Relaxed structures: Ru5Ge2Si3

In Ru5Ge2Si3, every Ru atom was replaced by Mo or Pd. Each began in the structure of Ru5Ge2Si3, and the atoms and the lattice relaxed within its symmetry.

Ru5Ge2Si3 (P4/mmm), relaxed in PBEsol (our DFT code):
{"group": "P4/mmm", "cell": {"a": 2.942, "c": 14.794}, "sites": [["Ge", "2h", 0.5, 0.5, 0.2009], ["Ru", "1b", 0, 0, 0.5], ["Ru", "2g", 0, 0, 0.0972], ["Ru", "2g", 0, 0, 0.3053], ["Si", "1c", 0.5, 0.5, 0], ["Si", "2h", 0.5, 0.5, 0.4019]]}

Ru5Ge2Si3 (P4/mmm), relaxed in rev-vdW-DF2 (VASP):
{"group": "P4/mmm", "cell": {"a": 2.965, "c": 14.944}, "sites": [["Ge", "2h", 0.5, 0.5, 0.201], ["Ru", "1b", 0, 0, 0.5], ["Ru", "2g", 0, 0, 0.0967], ["Ru", "2g", 0, 0, 0.306], ["Si", "1c", 0.5, 0.5, 0], ["Si", "2h", 0.5, 0.5, 0.402]]}

Ru5Ge2Si3 (P4/mmm), relaxed in r2SCAN+rVV10 (our DFT code):
{"group": "P4/mmm", "cell": {"a": 2.941, "c": 14.788}, "sites": [["Ge", "2h", 0.5, 0.5, 0.201], ["Ru", "1b", 0, 0, 0.5], ["Ru", "2g", 0, 0, 0.0972], ["Ru", "2g", 0, 0, 0.3053], ["Si", "1c", 0.5, 0.5, 0], ["Si", "2h", 0.5, 0.5, 0.402]]}

Mo5Ge2Si3 (P4/mmm), unstable to distortion according to a learned potential, relaxed in PBEsol (our DFT code):
{"group": "P4/mmm", "cell": {"a": 3.056, "c": 15.195}, "sites": [["Ge", "2h", 0.5, 0.5, 0.201], ["Mo", "1b", 0, 0, 0.5], ["Mo", "2g", 0, 0, 0.0954], ["Mo", "2g", 0, 0, 0.3057], ["Si", "1c", 0.5, 0.5, 0], ["Si", "2h", 0.5, 0.5, 0.403]]}

Mo5Ge2Si3 (P4/mmm), unstable to distortion according to a learned potential, relaxed in rev-vdW-DF2 (VASP):
{"group": "P4/mmm", "cell": {"a": 3.079, "c": 15.324}, "sites": [["Ge", "2h", 0.5, 0.5, 0.2012], ["Mo", "1b", 0, 0, 0.5], ["Mo", "2g", 0, 0, 0.0946], ["Mo", "2g", 0, 0, 0.3068], ["Si", "1c", 0.5, 0.5, 0], ["Si", "2h", 0.5, 0.5, 0.4032]]}

Mo5Ge2Si3 (P4/mmm), unstable to distortion according to a learned potential, relaxed in r2SCAN+rVV10 (our DFT code):
{"group": "P4/mmm", "cell": {"a": 3.068, "c": 15.163}, "sites": [["Ge", "2h", 0.5, 0.5, 0.201], ["Mo", "1b", 0, 0, 0.5], ["Mo", "2g", 0, 0, 0.0952], ["Mo", "2g", 0, 0, 0.306], ["Si", "1c", 0.5, 0.5, 0], ["Si", "2h", 0.5, 0.5, 0.4034]]}

Pd5Ge2Si3 (P4/mmm), relaxed in PBEsol (our DFT code):
{"group": "P4/mmm", "cell": {"a": 2.973, "c": 16.537}, "sites": [["Ge", "2h", 0.5, 0.5, 0.2024], ["Pd", "1b", 0, 0, 0.5], ["Pd", "2g", 0, 0, 0.0846], ["Pd", "2g", 0, 0, 0.3216], ["Si", "1c", 0.5, 0.5, 0], ["Si", "2h", 0.5, 0.5, 0.4046]]}

Pd5Ge2Si3 (P4/mmm), relaxed in rev-vdW-DF2 (VASP):
{"group": "P4/mmm", "cell": {"a": 3.001, "c": 16.809}, "sites": [["Ge", "2h", 0.5, 0.5, 0.2027], ["Pd", "1b", 0, 0, 0.5], ["Pd", "2g", 0, 0, 0.0836], ["Pd", "2g", 0, 0, 0.3235], ["Si", "1c", 0.5, 0.5, 0], ["Si", "2h", 0.5, 0.5, 0.405]]}

Pd5Ge2Si3 (P4/mmm), relaxed in r2SCAN+rVV10 (our DFT code):
{"group": "P4/mmm", "cell": {"a": 2.957, "c": 16.875}, "sites": [["Ge", "2h", 0.5, 0.5, 0.2024], ["Pd", "1b", 0, 0, 0.5], ["Pd", "2g", 0, 0, 0.0832], ["Pd", "2g", 0, 0, 0.3237], ["Si", "1c", 0.5, 0.5, 0], ["Si", "2h", 0.5, 0.5, 0.4055]]}

Pd5Ge2Si3 (P4/mmm), held on the lattice of Ru5Ge2Si3, relaxed in r2SCAN (our DFT code):
{"group": "P4/mmm", "cell": {"a": 2.947, "c": 14.824}, "sites": [["Ge", "2h", 0.5, 0.5, 0.2017], ["Pd", "1b", 0, 0, 0.5], ["Pd", "2g", 0, 0, 0.0924], ["Pd", "2g", 0, 0, 0.3108], ["Si", "1c", 0.5, 0.5, 0], ["Si", "2h", 0.5, 0.5, 0.4032]]}

Pd5Ge2Si3 (P4/mmm), held on the lattice of Ru5Ge2Si3, relaxed in PBEsol (our DFT code):
{"group": "P4/mmm", "cell": {"a": 2.942, "c": 14.794}, "sites": [["Ge", "2h", 0.5, 0.5, 0.2015], ["Pd", "1b", 0, 0, 0.5], ["Pd", "2g", 0, 0, 0.0927], ["Pd", "2g", 0, 0, 0.3104], ["Si", "1c", 0.5, 0.5, 0], ["Si", "2h", 0.5, 0.5, 0.4027]]}

Pd5Ge2Si3 (P4/mmm), held on the lattice of Ru5Ge2Si3, relaxed in rev-vdW-DF2 (VASP):
{"group": "P4/mmm", "cell": {"a": 2.965, "c": 14.946}, "sites": [["Ge", "2h", 0.5, 0.5, 0.2017], ["Pd", "1b", 0, 0, 0.5], ["Pd", "2g", 0, 0, 0.0921], ["Pd", "2g", 0, 0, 0.3116], ["Si", "1c", 0.5, 0.5, 0], ["Si", "2h", 0.5, 0.5, 0.403]]}

Pd5Ge2Si3 (P4/mmm), held on the lattice of Ru5Ge2Si3, relaxed in r2SCAN+rVV10 (our DFT code):
{"group": "P4/mmm", "cell": {"a": 2.941, "c": 14.788}, "sites": [["Ge", "2h", 0.5, 0.5, 0.2016], ["Pd", "1b", 0, 0, 0.5], ["Pd", "2g", 0, 0, 0.0926], ["Pd", "2g", 0, 0, 0.3104], ["Si", "1c", 0.5, 0.5, 0], ["Si", "2h", 0.5, 0.5, 0.4031]]}
